Rb2Mn2Ge2O7 (P-31m)

The starting structure is that of K2Mg2Si2O7 (P-31m), with Mg replaced by Mn, Si replaced by Ge, and K replaced by Rb.

Method
VASP relaxed the atoms and the lattice in PBE+U, with PBE PAW potentials (O, Mn_pv, Ge_d, Rb_sv), a 520 eV cutoff, Gaussian smearing of 0.05 eV, U = 3.9 eV on Mn d and 5×5×2 k-points along the computed cell's own vectors. r2SCAN was run once at that geometry, with no U, from the same starting spins. The spins are collinear and spin–orbit coupling is left out, so no moment has an orbital part. An atom's moment is the part within a sphere round it, so the atoms' moments needn't add up to the cell's. In a test, such moments on V to Ni lay typically 0.2 to 0.4 μB from measured ordered moments. In a test, a search of spin orders like the one below ended with antiparallel spins for three in four known antiferromagnets, and with parallel ones for seven in eight ferromagnets.

Computing times, on virtual CPUs of a shared Intel Xeon server
Method | k-points | Work | Runs | Total CPU time
PBE+U (VASP) | 5×5×2 | 1 cell of 26 atoms, relaxed | 8 | 3.1 h
r2SCAN (VASP) | 5×5×2 | 1 cell of 26 atoms, fixed geometry | 1 | 54 min
A total includes any relaxation, mostly from another method's geometry, and further runs for band edges, spin states, other properties or references, whose cells and meshes can differ.

The PBE+U formation energy is against the pure elements, each relaxed by the same method but with no U on Mn. It includes the fitted corrections of Wang et al. (2021) that the Materials Project uses: −0.687 eV for each O and −1.668 eV for each Mn. In a test on known compounds, such values lay typically 0.05 eV per atom from measured enthalpies, and over 0.18 in one case of ten. It doesn't show whether the crystal is stable against other compounds.

Results
Net spin moment of the 26-atom cell: PBE+U gives 0.00 μB, r2SCAN gives 0.00 μB
Formation energy: PBE+U gives −2.072 eV/atom
Volume: PBE+U gives 14.07 Å³ per atom

In PBE+U the state given has antiparallel spins that cancel, and a gap at the computed k-points. Its spins started with sizes of 5 μB on Mn. The cell was doubled to hold this order. The crystal was first relaxed from a start with parallel spins, and two other patterns of signs were then tried at that geometry. The lower lay 32 meV per atom of Mn below the first state, so it was relaxed in its turn and is the one given. The first had parallel spins, with a net moment of 19.99 μB for this cell. An order that wasn't tried may lie lower. The relaxation kept the symmetry of the atoms and their starting spins. Any distortions of under 0.02 Å were then averaged out.

Structure
The crystal is trigonal (P-31m). Its 26-atom cell in extended XYZ format, in Å:
26
Lattice="5.4695 0 0 -2.7348 4.7367 0 0 0 14.1173" pbc="T T T"
O 0 0 3.529
O 3.737 0 1.261
O 0.866 1.501 1.261
O -1.868 3.236 1.261
O 1.733 0 5.797
O 1.868 3.236 5.797
O -0.866 1.501 5.797
O 0 0 10.588
O 3.737 0 8.32
O 0.866 1.501 8.32
O -1.868 3.236 8.32
O 1.733 0 12.856
O 1.868 3.236 12.856
O -0.866 1.501 12.856
Mn 2.735 1.579 0
Mn 0 3.158 0
Mn 2.735 1.579 7.059
Mn 0 3.158 7.059
Ge 0 0 5.392
Ge 0 0 1.667
Ge 0 0 12.45
Ge 0 0 8.726
Rb 0 3.158 3.529
Rb 2.735 1.579 3.529
Rb 0 3.158 10.588
Rb 2.735 1.579 10.588

Spin moments in μB, in the same order of atoms:
PBE+U: 0.00 0.00 0.00 0.00 0.00 0.00 0.00 0.00 0.00 0.00 0.00 0.00 0.00 0.00 4.63 −4.63 −4.63 4.63 0.00 0.00 0.00 0.00 0.00 0.00 0.00 0.00
r2SCAN: 0.00 0.00 0.00 0.00 0.00 0.00 0.00 0.00 0.00 0.00 0.00 0.00 0.00 0.00 4.55 −4.55 −4.55 4.55 0.00 0.00 0.00 0.00 0.00 0.00 0.00 0.00